Orthorhombic In2PSb from first principles

This crystal was built from Al2PSb (Pmc21; itself made from AlSb by substitution) by replacing Al by In.

The geometry is from HSE06 (our DFT code, 420 eV cutoff) under symmetry constraints. Values from r2SCAN (our DFT code) and the machine-learned potential PET-OMat-S follow a separate relaxation.

Computing times, on virtual CPUs of a shared AMD EPYC server
Method | k-points | One run
HSE06 (our DFT code) | 6×4×4 | 52 s on 4 CPUs
HSE06 (VASP) | 5×3×3 | not given
r2SCAN (our DFT code) | 6×4×4 | 57 s on 1 CPU
SCAN (GPAW) | 6×4×4 | not given
MVS (VASP) | 6×4×4 | not given
r2SCAN0 (our DFT code) | 4×2×2 | 1.7 min on 1 CPU
PET-OMat-S | n/a | under 1 s on 1 CPU
One run is the wall time to compute the 8-atom cell from scratch, at fixed geometry with those k-points, plus any analysis of its bands, orbitals and charges, which differs between methods. Semilocal runs correct the energies, forces and stresses of HSE06 (VASP) for a coarse k-mesh, and a single run's time leaves them out.

Spin-orbit coupling is left out of the properties listed below, though the crystal holds Sb. The formation energy's elemental references include orthorhombic P.

The crystal is orthorhombic (Pmc21). Its primitive cell in extended XYZ format, in Å:
8
Lattice="0 0 -4.386 0 7.6052 0 7.2065 0 0" pbc="T T T"
In 3.473 1.129 -2.193
In 0.124 2.385 0
In 3.727 5.221 0
In 7.076 6.477 -2.193
P 0.898 1.221 -2.193
P 4.501 6.385 -2.193
Sb 4.512 2.509 0
Sb 0.909 5.096 0

At 0 K, PBEsol in our DFT code finds no imaginary vibration at the zone centre.

Method | Band gap (eV) | Formation energy (eV/atom) | Volume per atom (Å³) | Bulk modulus (GPa)
HSE06 | 0.48 | −0.239 | 30.05 | n/a
r2SCAN | 0.20 | −0.268 | 30.16 | n/a
PET-OMat-S | n/a | −0.140 | 31.19 | 45

In HSE06 the gap is direct; the valence edge is mainly Sb p; the conduction edge is mainly In s, P s and Sb s. r2SCAN0 typically makes a semiconductor's gap 0.7 eV too wide. The hybrid r2SCAN0 in our DFT code disagrees on the band gap, giving 1.34 eV. MVS in the program VASP disagrees on the band gap, giving 1.13 eV.